Relaxed structures: Mg2Cd3S5

Films of Mg2Cd3S5 with (100) faces were cut to different thicknesses. Each has the bulk's composition, and bare surfaces. Indices refer to the conventional cell of the ordered crystal (I-4m2). On the cubic axes of the simpler crystal in which Mg and Cd aren't told apart, (100) is of the type {110}. The in-plane lattice was held at the bulk's, and all atoms relaxed.

Mg2Cd3S5 (I-4m2), relaxed in WC (SIESTA):
{"group": "I-4m2", "cell": {"a": 4.106, "c": 28.662}, "sites": [["Cd", "2a", 0, 0, 0], ["Cd", "4e", 0, 0, 0.1986], ["Mg", "4e", 0, 0, 0.4007], ["S", "2d", 0, 0.5, 0.75], ["S", "4f", 0, 0.5, 0.1469], ["S", "4f", 0, 0.5, 0.5517]]}

The (100) surface of Mg2Cd3S5 (I-4m2), 4.1 Å film, relaxed in HSE06 (VASP):
20
Lattice="4.1038 0 0 0 28.8832 0 0 0 15.0424" pbc="T T F"
S 0 4.03 6.322
S 0 21.41 6.275
S 0 27.152 6.346
S 0 9.979 6.41
S 0 15.76 6.409
Mg 2.052 3.113 7.09
Mg 2.052 26.243 7.125
Cd 2.052 8.905 7.242
Cd 2.052 14.678 7.228
Cd 2.052 20.366 7.158
Cd 0 0.237 7.815
Cd 0 23.347 7.801
Cd 0 5.924 7.885
Mg 0 11.801 7.917
Mg 0 17.554 7.952
S 2.052 1.319 8.633
S 2.052 24.421 8.632
S 2.052 12.711 8.696
S 2.052 18.472 8.721
S 2.052 6.969 8.768

The (100) surface of Mg2Cd3S5 (I-4m2), 4.1 Å film, relaxed in PBEsol (VASP):
20
Lattice="4.0847 0 0 0 28.5852 0 0 0 15.0424" pbc="T T F"
S 0 3.965 6.307
S 0 15.565 6.35
S 0 21.182 6.294
S 0 26.895 6.314
S 0 9.876 6.384
Mg 2.042 3.074 7.145
Mg 2.042 25.997 7.146
Cd 2.042 8.824 7.242
Cd 2.042 14.53 7.23
Cd 2.042 20.165 7.212
Cd 0 0.237 7.812
Cd 0 5.872 7.83
Cd 0 23.117 7.8
Mg 0 11.704 7.897
Mg 0 17.366 7.897
S 2.042 1.273 8.693
S 2.042 6.889 8.748
S 2.042 12.602 8.728
S 2.042 18.258 8.736
S 2.042 24.169 8.658

The (100) surface of Mg2Cd3S5 (I-4m2), 4.1 Å film, relaxed in r2SCAN (VASP):
20
Lattice="4.1018 0 0 0 28.8267 0 0 0 15.0424" pbc="T T F"
S 0 4.016 6.313
S 0 21.363 6.264
S 0 27.093 6.344
S 0 9.954 6.398
S 0 15.729 6.397
Mg 2.051 3.115 7.103
Mg 2.051 26.196 7.14
Cd 2.051 8.885 7.248
Cd 2.051 14.656 7.239
Cd 2.051 20.334 7.178
Cd 0 0.242 7.803
Cd 0 23.298 7.794
Cd 0 5.921 7.864
Mg 0 11.783 7.903
Mg 0 17.528 7.94
S 2.051 1.316 8.645
S 2.051 24.367 8.644
S 2.051 12.679 8.699
S 2.051 18.429 8.729
S 2.051 6.95 8.778

The (100) surface of Mg2Cd3S5 (I-4m2), 4.1 Å film, relaxed in WC (SIESTA):
20
Lattice="4.1057 0 0 0 28.6624 0 0 0 15.0424" pbc="T T F"
S 0 4.077 6.248
S 0 21.197 6.16
S 0 26.932 6.26
S 0 9.813 6.425
S 0 15.616 6.433
Mg 2.053 3.158 7.114
Cd 2.053 20.246 7.171
Mg 2.053 26.044 7.157
Cd 2.053 8.804 7.359
Cd 2.053 14.591 7.35
Cd 0 0.259 7.692
Cd 0 23.135 7.684
Cd 0 5.915 7.872
Mg 0 11.712 7.885
Mg 0 17.49 7.929
S 2.053 1.285 8.609
S 2.053 24.145 8.617
S 2.053 12.6 8.783
S 2.053 18.408 8.794
S 2.053 6.866 8.882

The (100) surface of Mg2Cd3S5 (I-4m2), 6.1 Å film, relaxed in HSE06 (VASP):
30
Lattice="4.1038 0 0 0 28.8832 0 0 0 17.0848" pbc="T T F"
S 0 21.723 6.344
S 0 4.087 6.367
S 0 10.132 6.441
S 0 15.955 6.442
S 0 27.34 6.356
Mg 2.052 2.979 6.783
Cd 2.052 20.46 6.822
Mg 2.052 26.238 6.78
Cd 2.052 8.85 6.859
Cd 2.052 14.674 6.86
S 2.052 1.317 8.542
Cd 0 5.422 8.542
S 2.052 6.973 8.542
Mg 0 11.4 8.542
S 2.052 12.791 8.542
Mg 0 17.225 8.542
S 2.052 18.616 8.542
Cd 0 23.044 8.542
S 2.052 24.578 8.542
Cd 0 28.667 8.542
Cd 2.052 8.85 10.226
Cd 2.052 14.674 10.225
Mg 2.052 2.979 10.301
Cd 2.052 20.46 10.263
Mg 2.052 26.238 10.305
S 0 10.132 10.644
S 0 15.955 10.643
S 0 4.087 10.718
S 0 21.723 10.74
S 0 27.34 10.729

The (100) surface of Mg2Cd3S5 (I-4m2), 6.1 Å film, relaxed in PBEsol (VASP):
30
Lattice="4.0847 0 0 0 28.5852 0 0 0 17.0848" pbc="T T F"
S 0 4.063 6.345
S 0 21.532 6.335
S 0 27.095 6.335
S 0 10.001 6.428
S 0 15.794 6.431
Mg 2.042 2.944 6.792
Mg 2.042 25.982 6.79
Cd 2.042 8.743 6.91
Cd 2.042 14.539 6.914
Cd 2.042 20.294 6.868
S 2.042 1.272 8.542
Cd 0 5.317 8.542
S 2.042 6.849 8.542
Mg 0 11.243 8.542
S 2.042 12.638 8.542
Mg 0 17.042 8.542
S 2.042 18.438 8.542
Cd 0 22.794 8.542
S 2.042 24.311 8.542
Cd 0 28.341 8.542
Cd 2.042 8.743 10.175
Cd 2.042 14.539 10.171
Cd 2.042 20.294 10.217
Mg 2.042 2.944 10.293
Mg 2.042 25.982 10.294
S 0 4.063 10.739
S 0 10.001 10.657
S 0 15.794 10.654
S 0 21.532 10.75
S 0 27.095 10.75

The (100) surface of Mg2Cd3S5 (I-4m2), 6.1 Å film, relaxed in r2SCAN (VASP):
30
Lattice="4.1018 0 0 0 28.8267 0 0 0 17.0848" pbc="T T F"
S 0 21.707 6.333
S 0 27.293 6.343
S 0 4.064 6.352
S 0 10.103 6.443
S 0 15.938 6.444
Mg 2.051 2.958 6.772
Cd 2.051 20.447 6.84
Mg 2.051 26.193 6.773
Cd 2.051 8.82 6.882
Cd 2.051 14.656 6.885
S 2.051 1.308 8.542
Cd 0 5.372 8.542
S 2.051 6.923 8.542
Mg 0 11.368 8.542
S 2.051 12.752 8.542
Mg 0 17.204 8.542
S 2.051 18.588 8.542
Cd 0 23.005 8.542
S 2.051 24.542 8.542
Cd 0 28.599 8.542
Cd 2.051 8.82 10.202
Cd 2.051 14.656 10.2
Cd 2.051 20.447 10.245
Mg 2.051 2.958 10.312
Mg 2.051 26.193 10.312
S 0 10.103 10.642
S 0 15.938 10.641
S 0 4.064 10.733
S 0 27.293 10.742
S 0 21.707 10.752

The (100) surface of Mg2Cd3S5 (I-4m2), 6.1 Å film, relaxed in WC (SIESTA):
30
Lattice="4.1057 0 0 0 28.6624 0 0 0 17.0848" pbc="T T F"
S 0 4.104 6.321
S 0 21.607 6.312
S 0 27.192 6.307
S 0 10.022 6.402
S 0 15.846 6.404
Mg 2.053 2.947 6.783
Mg 2.053 26.044 6.782
Cd 2.053 8.752 6.898
Cd 2.053 14.58 6.903
Cd 2.053 20.362 6.861
S 2.053 1.253 8.542
Cd 0 5.326 8.542
S 2.053 6.857 8.542
Mg 0 11.254 8.542
S 2.053 12.674 8.542
Mg 0 17.081 8.542
S 2.053 18.499 8.542
Cd 0 22.83 8.542
S 2.053 24.35 8.542
Cd 0 28.399 8.542
Cd 2.053 8.752 10.187
Cd 2.053 14.58 10.182
Cd 2.053 20.362 10.224
Mg 2.053 2.947 10.302
Mg 2.053 26.044 10.303
S 0 10.022 10.683
S 0 15.846 10.681
S 0 4.104 10.764
S 0 21.607 10.773
S 0 27.192 10.778

The (100) surface of Mg2Cd3S5 (I-4m2), 8.2 Å film, relaxed in HSE06 (VASP):
40
Lattice="4.1038 0 0 0 28.8832 0 0 0 19.1271" pbc="T T F"
S 0 10.166 5.966
S 0 3.808 6.233
S 0 16.225 6.299
Cd 2.052 8.95 6.549
S 0 21.861 6.664
S 0 27.147 6.701
Cd 2.052 14.954 6.752
Mg 2.052 2.812 6.898
Cd 2.052 20.608 7.207
Mg 2.052 26.113 7.3
Mg 0 11.55 7.951
Cd 0 5.524 8.057
S 2.052 7.042 8.174
S 2.052 12.901 8.173
Mg 0 17.348 8.44
Cd 0 28.666 8.699
S 2.052 1.307 8.779
S 2.052 18.674 8.768
Cd 0 23.059 8.877
S 2.052 24.56 9.135
S 0 10.118 9.992
Cd 2.052 8.617 10.25
S 0 15.748 10.348
S 0 4.233 10.359
Cd 2.052 14.225 10.428
Mg 2.052 2.906 10.687
S 0 21.484 10.953
S 0 27.342 10.954
Cd 2.052 19.966 11.07
Mg 2.052 25.992 11.176
Mg 0 11.672 11.827
Cd 0 6.166 11.92
Mg 0 17.254 12.229
Cd 0 0.512 12.376
S 2.052 12.705 12.426
S 2.052 7.419 12.463
Cd 0 23.391 12.578
S 2.052 1.783 12.828
S 2.052 18.25 12.894
S 2.052 24.608 13.161

The (100) surface of Mg2Cd3S5 (I-4m2), 8.2 Å film, relaxed in PBEsol (VASP):
40
Lattice="4.0847 0 0 0 28.5852 0 0 0 19.1271" pbc="T T F"
S 0 10.063 5.929
S 0 3.774 6.171
S 0 16.088 6.311
Cd 2.042 8.88 6.573
S 0 21.646 6.71
S 0 26.854 6.692
Cd 2.042 14.844 6.825
Mg 2.042 2.786 6.893
Cd 2.042 20.428 7.319
Mg 2.042 25.824 7.344
Mg 0 11.431 7.925
Cd 0 5.455 8
S 2.042 6.95 8.139
S 2.042 12.775 8.189
Mg 0 17.172 8.472
Cd 0 28.348 8.686
S 2.042 1.269 8.767
S 2.042 18.488 8.842
Cd 0 22.794 8.932
S 2.042 24.276 9.186
S 0 9.983 9.941
Cd 2.042 8.502 10.195
S 0 4.196 10.285
Cd 2.042 14.055 10.441
S 0 15.561 10.36
Mg 2.042 2.879 10.655
S 0 27.068 10.938
S 0 21.243 10.988
Cd 2.042 19.748 11.128
Mg 2.042 25.724 11.203
Cd 0 6.136 11.808
Mg 0 11.532 11.783
Mg 0 17.078 12.235
Cd 0 0.551 12.302
S 2.042 7.354 12.417
S 2.042 12.562 12.435
Cd 0 23.172 12.554
S 2.042 1.795 12.816
S 2.042 18.066 12.956
S 2.042 24.355 13.198

The (100) surface of Mg2Cd3S5 (I-4m2), 8.2 Å film, relaxed in r2SCAN (VASP):
40
Lattice="4.1018 0 0 0 28.8267 0 0 0 19.1271" pbc="T T F"
S 0 10.151 5.954
S 0 3.779 6.212
S 0 16.217 6.303
Cd 2.051 8.941 6.566
S 0 21.841 6.667
S 0 27.083 6.703
Cd 2.051 14.948 6.777
Mg 2.051 2.788 6.885
Cd 2.051 20.595 7.247
Mg 2.051 26.05 7.308
Mg 0 11.531 7.94
Cd 0 5.494 8.038
S 2.051 7.012 8.163
S 2.051 12.873 8.166
Mg 0 17.323 8.45
Cd 0 28.599 8.705
S 2.051 1.302 8.781
S 2.051 18.641 8.783
Cd 0 23.004 8.898
S 2.051 24.509 9.155
S 0 10.096 9.972
Cd 2.051 8.591 10.229
S 0 4.227 10.344
S 0 15.715 10.346
Cd 2.051 14.186 10.422
Mg 2.051 2.91 10.677
S 0 21.425 10.964
S 0 27.286 10.962
Cd 2.051 19.907 11.089
Mg 2.051 25.944 11.187
Mg 0 11.637 11.82
Cd 0 6.181 11.88
Mg 0 17.202 12.242
Cd 0 0.534 12.35
S 2.051 12.669 12.424
S 2.051 7.427 12.46
Cd 0 23.355 12.561
S 2.051 1.803 12.824
S 2.051 18.192 12.915
S 2.051 24.565 13.173

The (100) surface of Mg2Cd3S5 (I-4m2), 8.2 Å film, relaxed in WC (SIESTA):
40
Lattice="4.1057 0 0 0 28.6624 0 0 0 19.1271" pbc="T T F"
S 0 10.026 5.921
S 0 3.816 6.205
S 0 16.085 6.213
Cd 2.053 8.865 6.64
S 0 21.735 6.621
S 0 26.997 6.663
Cd 2.053 14.855 6.805
Mg 2.053 2.81 6.965
Cd 2.053 20.516 7.269
Mg 2.053 25.938 7.346
Mg 0 11.436 7.903
Cd 0 5.468 8.067
S 2.053 6.952 8.241
S 2.053 12.788 8.192
Mg 0 17.219 8.364
Cd 0 28.437 8.703
S 2.053 18.543 8.77
S 2.053 1.272 8.853
Cd 0 22.867 8.855
S 2.053 24.333 9.171
S 0 10.002 9.957
Cd 2.053 8.536 10.273
S 0 15.603 10.274
S 0 4.211 10.357
Cd 2.053 14.105 10.424
Mg 2.053 2.887 10.763
S 0 21.283 10.886
S 0 27.119 10.935
Cd 2.053 19.799 11.06
Mg 2.053 25.768 11.224
Mg 0 11.606 11.781
Cd 0 6.185 11.858
Mg 0 17.141 12.162
Cd 0 0.523 12.323
S 2.053 7.403 12.507
S 2.053 12.666 12.464
Cd 0 23.196 12.488
S 2.053 1.754 12.914
S 2.053 18.147 12.922
S 2.053 24.357 13.206
